Monoclinic Ca2Al3GaTe8 from first principles

Ca2Al3GaTe8 was derived from CaAl2Te4 (Cccm) by replacing 25% of the Al by Ga in an ordered pattern.

Method
r2SCAN: meta-GGA DFT (our DFT code), gave the structure
G0W0@r2SCAN: many-body GW (VASP), at the r2SCAN geometry
PBEsol: plane-wave DFT (our DFT code), relaxed for itself

Computing times, on virtual CPUs of a shared AMD EPYC server
Method | k-points | One run
r2SCAN (our DFT code) | 4×4×2 | 2.4 min on 1 CPU
PBEsol (our DFT code) | 4×4×2 | 82 s on 1 CPU
mBJ (VASP) | 4×4×2 | not given
HSE06 (our DFT code) | 2×2×1 | 60 s on 1 CPU
G0W0@r2SCAN (VASP) | 2×2×1 | not given
evGW0@PBEsol (VASP) | 2×2×1 | not given
One run is the wall time to compute the 14-atom cell from scratch, at fixed geometry with those k-points, plus any analysis of its bands, orbitals and charges, which differs between methods.

The G0W0@r2SCAN k-mesh misses a band edge, which was reached by a step of 0.14 eV along the r2SCAN bands. Spin-orbit coupling is left out of the properties listed below, though the crystal holds Te.

Structure
The crystal is monoclinic (Pm). Its primitive cell in extended XYZ format, in Å:
14
Lattice="3.3764 -5.7662 0 3.3809 5.7688 0 0 0 11.5457" pbc="T T T"
Ga 3.395 -2.755 0
Al 3.377 2.765 0
Al 3.386 2.773 5.773
Al 3.361 -2.768 5.773
Ca 6.752 0.001 2.884
Ca 6.752 0.001 8.662
Te 1.7 2.879 2.025
Te 1.7 2.879 9.52
Te 5.064 2.886 3.746
Te 5.064 2.886 7.8
Te 1.57 -0.868 0
Te 5.195 0.87 0
Te 1.573 0.876 5.773
Te 5.174 -0.871 5.773

Properties
Property | Method and value
Band gap (eV) | r2SCAN gives 1.38, G0W0@r2SCAN gives 2.09, PBEsol gives 0.89
Formation energy (eV/atom) | r2SCAN gives −0.905, PBEsol gives −0.736
Volume per atom (Å³) | r2SCAN gives 32.14, PBEsol gives 30.37
Mean static permittivity | r2SCAN gives 13.8

In r2SCAN the gap is indirect; the valence edge is mainly Te p; the conduction edge is mainly Te p, Al s and Ga s. The self-consistent evGW0@PBEsol in the program VASP gives a band gap of 2.00 eV.

Stability
At 0 K, r2SCAN finds no imaginary vibration at the zone centre.